Relaxed structures: Ag2PbO2

In Ag2PbO2, every Pb atom was replaced by Ca or Cd. Each began in the structure of Ag2PbO2, and the atoms and the lattice relaxed within its symmetry.

Ag2CaO2 (C2/c), held on the lattice of Ag2PbO2, relaxed in PBE (VASP):
{"group": "C2/c", "cell": {"a": 8.798, "b": 9.129, "c": 6.238, "beta": 131.82}, "sites": [["Ag", "4a", 0, 0, 0], ["Ag", "4c", 0.25, 0.25, 0], ["Ca", "4e", 0, 0.4292, 0.25], ["O", "8f", 0.1998, 0.4193, 0.7347]]}
